Monoclinic TaReSi4 from first principles

The starting structure is that of WSi2 (I4/mmm), with W replaced by equal parts of Ta and Re in one ordered arrangement.

Structure relaxed by PBE in the program VASP. Relaxed separately: the machine-learned potential PET-MAD-S 1.6.

Computing times, on virtual CPUs of a shared server
Method | k-points | One run
PBE (VASP) | 12×12×6 | 4.5 min on 1 CPU
PET-MAD-S 1.6 | n/a | under 1 s on 1 CPU
One run is the wall time to compute the 6-atom cell from scratch, at fixed geometry with those k-points, plus any analysis of its bands, orbitals and charges, which differs between methods.

The density of states is a broadened average over interpolated bands, and can be 20% or more from the value at the Fermi level itself.

Property | PBE | PET-MAD-S 1.6
Formation energy (eV/atom) | −0.384 | −0.353
Volume per atom (Å³) | 13.88 | 13.55
Bulk modulus (GPa) | n/a | 177
Density of states at E_F (states/eV per atom) | 0.20 | n/a
Highest phonon at Γ (cm⁻¹) | 419 | 400

It has no band gap in PBE, and the states at the Fermi level are mainly Re d and Ta d.

At 0 K, PBE finds no imaginary vibration at the zone centre.

The crystal is monoclinic (C2/m). Its primitive cell in extended XYZ format, in Å:
6
Lattice="4.28 -1.614 0.0031 4.28 1.614 0.0031 -2.4803 0 6.0277" pbc="T T T"
Si 3.648 0 5.007
Si 1.208 0 4.016
Si 4.872 0 2.018
Si 2.432 0 1.027
Ta 0 0 0
Re -1.24 0 3.014